Relaxed structures: Sc2In3AlN6

In Sc2In3AlN6, one N atom in 12 (site 4 of 6) was replaced by C, O or P. All runs used one cell of 24 atoms, in which the atoms and the lattice relaxed.

Sc2In3AlN6 (Pmm2), relaxed in r2SCAN+D3(BJ)-ATM:
{"group": "Pmm2", "cell": {"a": 3.17, "b": 4.54, "c": 9.554}, "sites": [["Al", "1b", 0, 0.5, 0.8298], ["In", "1b", 0, 0.5, 0.1628], ["In", "1b", 0, 0.5, 0.5068], ["In", "1c", 0.5, 0, 0.9932], ["N", "1a", 0, 0, 0.1692], ["N", "1a", 0, 0, 0.5016], ["N", "1a", 0, 0, 0.8265], ["N", "1d", 0.5, 0.5, 0.3344], ["N", "1d", 0.5, 0.5, 0.6881], ["N", "1d", 0.5, 0.5, 0.9789], ["Sc", "1c", 0.5, 0, 0.3352], ["Sc", "1c", 0.5, 0, 0.6735]]}

Sc2In3AlN6 (Pmm2), relaxed in HSE06:
{"group": "Pmm2", "cell": {"a": 3.17, "b": 4.535, "c": 9.549}, "sites": [["Al", "1b", 0, 0.5, 0.83], ["In", "1b", 0, 0.5, 0.1628], ["In", "1b", 0, 0.5, 0.5066], ["In", "1c", 0.5, 0, 0.993], ["N", "1a", 0, 0, 0.1693], ["N", "1a", 0, 0, 0.5017], ["N", "1a", 0, 0, 0.8266], ["N", "1d", 0.5, 0.5, 0.3343], ["N", "1d", 0.5, 0.5, 0.6876], ["N", "1d", 0.5, 0.5, 0.9794], ["Sc", "1c", 0.5, 0, 0.335], ["Sc", "1c", 0.5, 0, 0.6737]]}

C substituting for N (site 4 of 6) in Sc2In3AlN6 (Pmm2), 1 in 12, relaxed in r2SCAN:
24
Lattice="-3.1883 -4.5386 0 -3.1883 4.5386 0 -3.1883 0 -9.6639" pbc="T T T"
In -4.782 -2.263 -8.097
N -4.782 0 -8.05
In -4.782 2.263 -8.097
N -7.971 0 -8.043
N -6.377 -2.269 -6.471
N -6.377 2.269 -6.471
Sc -6.383 0 -6.448
Sc -3.182 0 -6.448
In -4.782 -2.244 -4.769
C -4.782 0 -4.814
N -1.594 0 -4.812
In -4.782 2.244 -4.769
Sc -6.384 0 -3.136
Sc -3.18 0 -3.136
N -3.188 -2.269 -2.967
N -3.188 2.269 -2.967
N -4.782 0 -1.656
N -1.594 0 -1.661
Al -4.782 -2.252 -1.645
Al -4.782 2.252 -1.645
N -3.188 -2.269 -0.199
N -3.188 2.269 -0.199
In -6.379 0 -0.07
In -3.186 0 -0.07

C substituting for N (site 4 of 6) in Sc2In3AlN6 (Pmm2), 1 in 12, relaxed in PBEsol:
24
Lattice="-3.1807 -4.5232 0 -3.1807 4.5232 0 -3.1807 0 -9.6267" pbc="T T T"
In -4.771 -2.255 -8.061
In -4.771 2.255 -8.061
N -7.952 0 -8.004
N -4.771 0 -8.01
N -6.361 -2.262 -6.444
Sc -6.369 0 -6.419
Sc -3.173 0 -6.419
N -6.361 2.262 -6.444
C -4.771 0 -4.796
N -1.59 0 -4.794
In -4.771 -2.232 -4.746
In -4.771 2.232 -4.746
Sc -6.371 0 -3.13
Sc -3.171 0 -3.13
N -3.181 -2.262 -2.955
N -3.181 2.262 -2.955
N -4.771 0 -1.662
N -1.59 0 -1.665
Al -4.771 -2.243 -1.642
Al -4.771 2.243 -1.642
N -3.181 -2.262 -0.2
N -3.181 2.262 -0.2
In -6.363 0 -0.07
In -3.179 0 -0.07

C substituting for N (site 4 of 6) in Sc2In3AlN6 (Pmm2), 1 in 12, relaxed in r2SCAN+D3(BJ)-ATM:
24
Lattice="-3.1799 -4.5278 0 -3.1799 4.5278 0 -3.1799 0 -9.6393" pbc="T T T"
In -4.77 -2.258 -8.076
In -4.77 2.258 -8.076
N -7.95 0 -8.023
N -4.77 0 -8.03
N -6.36 -2.264 -6.453
N -6.36 2.264 -6.453
Sc -6.366 0 -6.431
Sc -3.174 0 -6.431
In -4.77 -2.239 -4.755
C -4.77 0 -4.802
N -1.59 0 -4.799
In -4.77 2.239 -4.755
Sc -6.368 0 -3.129
Sc -3.172 0 -3.129
N -3.18 -2.264 -2.961
N -3.18 2.264 -2.961
N -4.77 0 -1.652
N -1.59 0 -1.657
Al -4.77 -2.247 -1.641
Al -4.77 2.247 -1.641
N -3.18 -2.264 -0.199
N -3.18 2.264 -0.199
In -6.362 0 -0.069
In -3.178 0 -0.069

C substituting for N (site 4 of 6) in Sc2In3AlN6 (Pmm2), 1 in 12, relaxed in HSE06:
24
Lattice="-3.1679 -4.5356 0 -3.1679 4.5356 0 -3.1679 0 -9.6484" pbc="T T T"
In -4.752 -2.26 -8.085
In -4.752 2.26 -8.085
N -7.92 0 -8.018
N -4.752 0 -8.042
N -6.336 -2.268 -6.462
Sc -6.345 0 -6.468
Sc -3.159 0 -6.468
N -6.336 2.268 -6.462
In -4.752 -2.243 -4.762
C -4.752 0 -4.805
N -1.584 0 -4.802
In -4.752 2.243 -4.762
Sc -6.346 0 -3.113
Sc -3.158 0 -3.113
N -3.168 -2.268 -2.967
N -3.168 2.268 -2.967
N -1.584 0 -1.661
Al -4.752 -2.247 -1.64
N -4.752 0 -1.645
Al -4.752 2.247 -1.64
N -3.168 -2.268 -0.188
N -3.168 2.268 -0.188
In -6.339 0 -0.07
In -3.165 0 -0.07

O substituting for N (site 4 of 6) in Sc2In3AlN6 (Pmm2), 1 in 12, relaxed in r2SCAN:
24
Lattice="-3.1763 -4.5846 0 -3.1763 4.5846 0 -3.1763 0 -9.6025" pbc="T T T"
In -4.764 -2.287 -8.041
N -7.941 0 -7.97
N -4.764 0 -7.971
In -4.764 2.287 -8.041
N -6.353 -2.292 -6.358
Sc -6.374 0 -6.406
Sc -3.155 0 -6.406
N -6.353 2.292 -6.358
O -4.764 0 -4.771
N -1.588 0 -4.773
In -4.764 -2.354 -4.732
In -4.764 2.354 -4.732
Sc -6.377 0 -3.124
Sc -3.152 0 -3.124
N -3.176 -2.292 -3.011
N -3.176 2.292 -3.011
N -4.764 0 -1.672
N -1.588 0 -1.672
Al -4.764 -2.272 -1.628
Al -4.764 2.272 -1.628
N -3.176 -2.292 -0.232
N -3.176 2.292 -0.232
In -6.355 0 -0.066
In -3.174 0 -0.066

O substituting for N (site 4 of 6) in Sc2In3AlN6 (Pmm2), 1 in 12, relaxed in PBEsol:
24
Lattice="-3.1682 -4.5715 0 -3.1682 4.5715 0 -3.1682 0 -9.5735" pbc="T T T"
In -4.752 -2.281 -8.014
In -4.752 2.281 -8.014
N -7.921 0 -7.934
N -4.752 0 -7.936
Sc -6.357 0 -6.384
Sc -3.147 0 -6.384
N -6.336 -2.286 -6.336
N -6.336 2.286 -6.336
O -4.752 0 -4.758
N -1.584 0 -4.761
In -4.752 -2.348 -4.715
In -4.752 2.348 -4.715
Sc -6.359 0 -3.121
Sc -3.145 0 -3.121
N -3.168 -2.286 -3
N -3.168 2.286 -3
N -4.752 0 -1.677
N -1.584 0 -1.678
Al -4.752 -2.267 -1.627
Al -4.752 2.267 -1.627
N -3.168 -2.286 -0.231
N -3.168 2.286 -0.231
In -6.339 0 -0.066
In -3.166 0 -0.066

O substituting for N (site 4 of 6) in Sc2In3AlN6 (Pmm2), 1 in 12, relaxed in r2SCAN+D3(BJ)-ATM:
24
Lattice="-3.1679 -4.5722 0 -3.1679 4.5722 0 -3.1679 0 -9.5745" pbc="T T T"
In -4.752 -2.281 -8.019
In -4.752 2.281 -8.019
N -7.92 0 -7.949
N -4.752 0 -7.949
Sc -6.357 0 -6.385
Sc -3.147 0 -6.385
N -6.336 -2.286 -6.339
N -6.336 2.286 -6.339
O -4.752 0 -4.756
N -1.584 0 -4.759
In -4.752 -2.347 -4.717
In -4.752 2.347 -4.717
Sc -6.359 0 -3.119
Sc -3.145 0 -3.119
N -3.168 -2.286 -3.004
N -3.168 2.286 -3.004
N -4.752 0 -1.666
N -1.584 0 -1.666
Al -4.752 -2.267 -1.623
Al -4.752 2.267 -1.623
N -3.168 -2.286 -0.229
N -3.168 2.286 -0.229
In -6.338 0 -0.066
In -3.166 0 -0.066

O substituting for N (site 4 of 6) in Sc2In3AlN6 (Pmm2), 1 in 12, relaxed in HSE06:
24
Lattice="-3.1704 -4.5716 0 -3.1704 4.5716 0 -3.1704 0 -9.5843" pbc="T T T"
In -4.756 -2.281 -8.026
N -7.926 0 -7.952
In -4.756 2.281 -8.026
N -4.756 0 -7.95
Sc -6.361 0 -6.4
Sc -3.15 0 -6.4
N -6.341 -2.286 -6.347
N -6.341 2.286 -6.347
O -4.756 0 -4.764
N -1.585 0 -4.767
In -4.756 -2.35 -4.724
In -4.756 2.35 -4.724
Sc -6.364 0 -3.113
Sc -3.148 0 -3.113
N -3.17 -2.286 -3.006
N -3.17 2.286 -3.006
N -4.756 0 -1.672
N -1.585 0 -1.669
Al -4.756 -2.268 -1.622
Al -4.756 2.268 -1.622
N -3.17 -2.286 -0.229
N -3.17 2.286 -0.229
In -6.343 0 -0.067
In -3.169 0 -0.067

P substituting for N (site 4 of 6) in Sc2In3AlN6 (Pmm2), 1 in 12, relaxed in r2SCAN:
24
Lattice="-3.2417 -4.5897 0 -3.2417 4.5897 0 -3.2417 0 -9.8484" pbc="T T T"
In -4.863 -2.263 -8.272
In -4.863 2.263 -8.272
N -8.104 0 -8.243
N -4.863 0 -8.239
Sc -6.546 0 -6.733
Sc -3.179 0 -6.733
N -6.483 -2.295 -6.644
N -6.483 2.295 -6.644
In -4.863 -2.45 -4.879
P -4.863 0 -4.902
N -1.621 0 -4.911
In -4.863 2.45 -4.879
Sc -6.553 0 -3.054
Sc -3.172 0 -3.054
N -3.242 -2.295 -2.967
N -3.242 2.295 -2.967
Al -4.863 -2.206 -1.667
Al -4.863 2.206 -1.667
N -4.863 0 -1.645
N -1.621 0 -1.637
N -3.242 -2.295 -0.178
N -3.242 2.295 -0.178
In -6.493 0 -0.06
In -3.232 0 -0.06

P substituting for N (site 4 of 6) in Sc2In3AlN6 (Pmm2), 1 in 12, relaxed in PBEsol:
24
Lattice="-3.2322 -4.5791 0 -3.2322 4.5791 0 -3.2322 0 -9.8018" pbc="T T T"
In -4.848 -2.255 -8.224
N -8.081 0 -8.202
N -4.848 0 -8.195
In -4.848 2.255 -8.224
Sc -6.532 0 -6.7
Sc -3.165 0 -6.7
N -6.464 -2.29 -6.605
N -6.464 2.29 -6.605
P -4.848 0 -4.884
N -1.616 0 -4.894
In -4.848 -2.445 -4.842
In -4.848 2.445 -4.842
N -3.232 -2.29 -2.959
Sc -6.534 0 -3.046
Sc -3.163 0 -3.046
N -3.232 2.29 -2.959
Al -4.848 -2.203 -1.657
Al -4.848 2.203 -1.657
N -4.848 0 -1.649
N -1.616 0 -1.639
N -3.232 -2.29 -0.184
N -3.232 2.29 -0.184
In -6.473 0 -0.06
In -3.223 0 -0.06

P substituting for N (site 4 of 6) in Sc2In3AlN6 (Pmm2), 1 in 12, relaxed in r2SCAN+D3(BJ)-ATM:
24
Lattice="-3.2328 -4.5792 0 -3.2328 4.5792 0 -3.2328 0 -9.8192" pbc="T T T"
In -4.849 -2.257 -8.246
N -8.082 0 -8.22
N -4.849 0 -8.214
In -4.849 2.257 -8.246
Sc -6.529 0 -6.711
Sc -3.169 0 -6.711
N -6.466 -2.29 -6.623
N -6.466 2.29 -6.623
In -4.849 -2.444 -4.86
P -4.849 0 -4.888
N -1.616 0 -4.897
In -4.849 2.444 -4.86
N -3.233 -2.29 -2.962
Sc -6.535 0 -3.048
Sc -3.163 0 -3.048
N -3.233 2.29 -2.962
Al -4.849 -2.202 -1.66
Al -4.849 2.202 -1.66
N -4.849 0 -1.641
N -1.616 0 -1.632
N -3.233 -2.29 -0.18
N -3.233 2.29 -0.18
In -6.475 0 -0.06
In -3.224 0 -0.06

P substituting for N (site 4 of 6) in Sc2In3AlN6 (Pmm2), 1 in 12, relaxed in HSE06:
24
Lattice="-3.2335 -4.5725 0 -3.2335 4.5725 0 -3.2335 0 -9.8231" pbc="T T T"
In -4.85 -2.254 -8.25
N -8.084 0 -8.22
N -4.85 0 -8.219
In -4.85 2.254 -8.25
Sc -6.529 0 -6.718
Sc -3.171 0 -6.718
N -6.467 -2.286 -6.629
N -6.467 2.286 -6.629
In -4.85 -2.443 -4.865
P -4.85 0 -4.889
N -1.617 0 -4.898
In -4.85 2.443 -4.865
N -3.234 -2.286 -2.967
Sc -6.535 0 -3.044
Sc -3.166 0 -3.044
N -3.234 2.286 -2.967
Al -4.85 -2.203 -1.658
Al -4.85 2.203 -1.658
N -4.85 0 -1.639
N -1.617 0 -1.632
N -3.234 -2.286 -0.174
N -3.234 2.286 -0.174
In -6.476 0 -0.061
In -3.225 0 -0.061
